PrFe6In6 (Immm)

The starting structure is that of YCu6In6 (Immm), with Y replaced by Pr, and Cu replaced by Fe.

VASP relaxed the atoms and the lattice in PBE, with PBE PAW potentials (Fe_pv, In_d, Pr_3), a 520 eV cutoff, Gaussian smearing of 0.1 eV and 6×6×6 k-points along the computed cell's own vectors. The spins are collinear and spin–orbit coupling is left out, so no moment has an orbital part. An atom's moment is the part within a sphere round it, so the atoms' moments needn't add up to the cell's. In a test, such moments on V to Ni lay typically 0.2 to 0.4 μB from measured ordered moments. In a test, a search of spin orders like the one below ended with antiparallel spins for three in four known antiferromagnets, and with parallel ones for seven in eight ferromagnets.

Computing times, on virtual CPUs of a shared server
Method | k-points | Work | Runs | Total CPU time
PBE (VASP) | 6×6×6 | 1 cell of 13 atoms, relaxed | 6 | 7.7 h
A total includes any relaxation, mostly from another method's geometry, and further runs for band edges, spin states, other properties or references, whose cells and meshes can differ.

The 4f electrons of Pr are frozen in the core, as in Pr³⁺, so no computed moment includes theirs. By Hund's rules the free ion has 3.2 μB, from spin and orbit together, and a crystal's field can lower that. The PBE formation energy is against the pure elements, each relaxed by the same method, and has no fitted corrections. In a test on known compounds, such values lay typically 0.05 eV per atom from measured enthalpies, and over 0.18 in one case of ten. It doesn't show whether the crystal is stable against other compounds.

The crystal is orthorhombic (Immm). Its 13-atom cell in fractional coordinates:
a, b, c = 7.111, 7.111, 7.111 Å; α, β, γ = 135.89°, 97.46°, 98.76°
Fe 0 0.5 0
Fe 0 0 0.5
Fe 0.5 0 0
Fe 0.5 0.5 0.5
Fe 0.7583 0.5 0.2583
Fe 0.2417 0.5 0.7417
In 0.3282 0 0.3282
In 0.6718 0 0.6718
In 0.3434 0.3434 0
In 0.6566 0.6566 0
In 0.8168 0.3168 0.5
In 0.1832 0.6832 0.5
Pr 0 0 0

Spin moments in μB, without the 4f electrons of Pr, in the same order of atoms:
PBE: 2.30 2.30 2.30 2.30 2.36 2.36 −0.07 −0.07 −0.07 −0.07 −0.08 −0.08 −0.13

Property | Method and value
Net spin moment of the 13-atom cell, without the 4f electrons of Pr | PBE gives 12.95 μB
Formation energy | PBE gives −0.001 eV/atom
Volume | PBE gives 17.84 Å³ per atom

In PBE the state given has parallel spins, and no gap or one of under 0.1 eV. Its spins started with sizes of 3 μB on Fe. The crystal was first relaxed from a start with parallel spins, and two other patterns of signs were then tried at that geometry. The first state is the one given. The nearest other had antiparallel spins that cancel, and lay 22 meV per atom of Fe above it. An order that wasn't tried may lie lower. The relaxation kept the symmetry of the atoms and their starting spins. Any distortions of under 0.02 Å were then averaged out.